Relaxed structures: Si3CGe2

One point defect at a time was put into Si3CGe2: C vacancy; Si-on-C antisite; C-on-Ge antisite (site 2 of 2). The perfect cell has 24 atoms. Its lattice was held, and the atoms relaxed.

A neutral Si-on-C antisite in Si3CGe2 (P3m1), 24-atom cell, relaxed in PBEsol (GPAW):
{"group": "P3m1", "cell": {"a": 7.287, "c": 9.113}, "sites": [["C", "3d", 0.0188, 0.5094, 0.0838], ["Ge", "1b", "1/3", "2/3", 0.3966], ["Ge", "1c", "2/3", "1/3", 0.7819], ["Ge", "3d", 0.1706, 0.3412, 0.7623], ["Ge", "3d", 0.3475, 0.1738, 0.4092], ["Si", "1a", 0, 0, 0.0843], ["Si", "1a", 0, 0, 0.3347], ["Si", "1b", "1/3", "2/3", 0.6492], ["Si", "1c", "2/3", "1/3", 0.0392], ["Si", "3d", 0.0019, 0.501, 0.2913], ["Si", "3d", 0.1862, 0.3724, 0.0227], ["Si", "3d", 0.3407, 0.1704, 0.6689]]}

A neutral C-on-Ge antisite (site 2 of 2) in Si3CGe2 (P3m1), 24-atom cell, relaxed in PBEsol (GPAW):
{"group": "P3m1", "cell": {"a": 7.287, "c": 9.113}, "sites": [["C", "1a", 0, 0, 0.7693], ["C", "1b", "1/3", "2/3", 0.0985], ["C", "3d", 0.3276, 0.1638, 0.0776], ["Ge", "1c", "2/3", "1/3", 0.3907], ["Ge", "3d", 0.0006, 0.5003, 0.7658], ["Ge", "3d", 0.1617, 0.3234, 0.4142], ["Si", "1a", 0, 0, 0.996], ["Si", "1b", "1/3", "2/3", 0.3132], ["Si", "1c", "2/3", "1/3", 0.6583], ["Si", "3d", 0.1445, 0.2891, 0.6828], ["Si", "3d", 0.3252, 0.1626, 0.2886], ["Si", "3d", 0.5004, 0.0007, 0.0291]]}
